Relaxed structures: LaHfGe3

Films of LaHfGe3 with (11-20) faces were cut to different thicknesses. Each has the bulk's composition, and bare surfaces. Indices refer to the conventional cell of the ordered crystal (P63/mmc). The in-plane lattice was held at the bulk's, and all atoms relaxed.

The (11-20) surface of LaHfGe3 (P63/mmc), 6.4 Å film, relaxed in r2SCAN:
20
Lattice="11.103 0 0 0 6.1497 0 0 0 18.7147" pbc="T T F"
Ge 10.127 1.537 6.437
Ge 0.976 4.612 6.437
Ge 7.771 1.537 7.313
Ge 3.332 4.612 7.313
Hf 5.552 0 7.849
Hf 5.552 3.075 7.849
La 1.791 1.537 7.938
La 9.312 4.612 7.938
Ge 9.977 1.537 8.972
Ge 1.126 4.612 8.972
Ge 4.425 1.537 9.743
Ge 6.678 4.612 9.743
La 7.343 1.537 10.777
La 3.76 4.612 10.777
Hf 0 0 10.866
Hf 0 3.075 10.866
Ge 2.22 1.537 11.402
Ge 8.883 4.612 11.402
Ge 4.575 1.537 12.277
Ge 6.528 4.612 12.277

The (11-20) surface of LaHfGe3 (P63/mmc), 6.4 Å film, relaxed in PBEsol:
20
Lattice="11.0446 0 0 0 6.0425 0 0 0 18.7147" pbc="T T F"
Ge 10.157 1.511 6.433
Ge 0.887 4.532 6.433
Ge 7.772 1.511 7.331
Ge 3.273 4.532 7.331
Hf 5.522 0 7.822
Hf 5.522 3.021 7.822
La 1.818 1.511 7.989
La 9.227 4.532 7.989
Ge 9.948 1.511 8.967
Ge 1.097 4.532 8.967
Ge 4.426 1.511 9.748
Ge 6.619 4.532 9.748
La 7.34 1.511 10.726
La 3.704 4.532 10.726
Hf 0 0 10.892
Hf 0 3.021 10.892
Ge 2.25 1.511 11.384
Ge 8.795 4.532 11.384
Ge 4.635 1.511 12.281
Ge 6.41 4.532 12.281

The (11-20) surface of LaHfGe3 (P63/mmc), 9.6 Å film, relaxed in r2SCAN:
30
Lattice="11.103 0 0 0 6.1497 0 0 0 21.9029" pbc="T T F"
Ge 10.092 1.537 6.429
Ge 1.011 4.612 6.429
Ge 7.776 1.537 7.377
Ge 3.327 4.612 7.377
Hf 5.552 0 7.846
Hf 5.552 3.075 7.846
La 1.777 1.537 7.891
La 9.326 4.612 7.891
Ge 9.992 1.537 8.963
Ge 1.111 4.612 8.963
Ge 4.409 1.537 9.656
Ge 6.694 4.612 9.656
Hf 0 0 10.951
Ge 2.234 1.537 10.951
La 7.397 1.537 10.951
Hf 0 3.075 10.951
La 3.706 4.612 10.951
Ge 8.869 4.612 10.951
Ge 4.409 1.537 12.247
Ge 6.694 4.612 12.247
Ge 9.992 1.537 12.94
Ge 1.111 4.612 12.94
La 1.777 1.537 14.012
La 9.326 4.612 14.012
Hf 5.552 0 14.057
Hf 5.552 3.075 14.057
Ge 7.776 1.537 14.526
Ge 3.327 4.612 14.526
Ge 10.092 1.537 15.474
Ge 1.011 4.612 15.474

The (11-20) surface of LaHfGe3 (P63/mmc), 9.6 Å film, relaxed in PBEsol:
30
Lattice="11.0446 0 0 0 6.0425 0 0 0 21.9029" pbc="T T F"
Ge 10.097 1.511 6.432
Ge 0.947 4.532 6.432
Ge 7.762 1.511 7.4
Ge 3.282 4.532 7.4
Hf 5.522 0 7.835
Hf 5.522 3.021 7.835
La 1.786 1.511 7.939
La 9.259 4.532 7.939
Ge 9.944 1.511 8.972
Ge 1.101 4.532 8.972
Ge 4.408 1.511 9.668
Ge 6.637 4.532 9.668
Hf 0 0 10.951
Ge 2.226 1.511 10.951
La 7.369 1.511 10.951
Hf 0 3.021 10.951
La 3.675 4.532 10.951
Ge 8.818 4.532 10.951
Ge 4.408 1.511 12.235
Ge 6.637 4.532 12.235
Ge 9.944 1.511 12.931
Ge 1.101 4.532 12.931
La 1.786 1.511 13.964
La 9.259 4.532 13.964
Hf 5.522 0 14.068
Hf 5.522 3.021 14.068
Ge 7.762 1.511 14.503
Ge 3.282 4.532 14.503
Ge 10.097 1.511 15.471
Ge 0.947 4.532 15.471

The (11-20) surface of LaHfGe3 (P63/mmc), 12.8 Å film, relaxed in r2SCAN:
40
Lattice="11.103 0 0 0 6.1497 0 0 0 25.0912" pbc="T T F"
Ge 10.127 1.537 6.392
Ge 0.976 4.612 6.392
Ge 7.796 1.537 7.365
Ge 3.307 4.612 7.365
Hf 5.552 0 7.826
Hf 5.552 3.075 7.826
La 1.808 1.537 7.913
La 9.295 4.612 7.913
Ge 10.001 1.537 8.925
Ge 1.102 4.612 8.925
Ge 4.423 1.537 9.672
Ge 6.68 4.612 9.672
Hf 0 0 10.92
La 7.378 1.537 10.9
Hf 0 3.075 10.92
La 3.725 4.612 10.9
Ge 2.238 1.537 11.029
Ge 8.865 4.612 11.029
Ge 4.41 1.537 12.247
Ge 6.693 4.612 12.247
Ge 9.961 1.537 12.844
Ge 1.142 4.612 12.844
Ge 7.79 1.537 14.062
Ge 3.313 4.612 14.062
Hf 5.552 0 14.171
La 1.827 1.537 14.191
Hf 5.552 3.075 14.171
La 9.277 4.612 14.191
Ge 9.975 1.537 15.419
Ge 1.128 4.612 15.419
Ge 4.449 1.537 16.166
Ge 6.654 4.612 16.166
La 7.36 1.537 17.178
La 3.743 4.612 17.178
Hf 0 0 17.265
Hf 0 3.075 17.265
Ge 2.245 1.537 17.726
Ge 8.858 4.612 17.726
Ge 4.576 1.537 18.699
Ge 6.527 4.612 18.699

The (11-20) surface of LaHfGe3 (P63/mmc), 12.8 Å film, relaxed in PBEsol:
40
Lattice="11.0446 0 0 0 6.0425 0 0 0 25.0912" pbc="T T F"
Ge 10.135 1.511 6.407
Ge 0.91 4.532 6.407
Ge 7.778 1.511 7.395
Ge 3.266 4.532 7.395
Hf 5.522 0 7.835
Hf 5.522 3.021 7.835
La 1.816 1.511 7.97
La 9.229 4.532 7.97
Ge 9.95 1.511 8.942
Ge 1.095 4.532 8.942
Ge 4.414 1.511 9.695
Ge 6.631 4.532 9.695
Hf 0 0 10.922
La 7.344 1.511 10.908
Hf 0 3.021 10.922
La 3.7 4.532 10.908
Ge 2.224 1.511 11.048
Ge 8.82 4.532 11.048
Ge 4.393 1.511 12.255
Ge 6.652 4.532 12.255
Ge 9.915 1.511 12.836
Ge 1.129 4.532 12.836
Ge 7.747 1.511 14.044
Ge 3.298 4.532 14.044
Hf 5.522 0 14.169
La 1.822 1.511 14.184
Hf 5.522 3.021 14.169
La 9.223 4.532 14.184
Ge 9.936 1.511 15.397
Ge 1.109 4.532 15.397
Ge 4.427 1.511 16.15
Ge 6.617 4.532 16.15
La 7.338 1.511 17.121
La 3.706 4.532 17.121
Hf 0 0 17.256
Hf 0 3.021 17.256
Ge 2.256 1.511 17.696
Ge 8.789 4.532 17.696
Ge 4.612 1.511 18.684
Ge 6.432 4.532 18.684
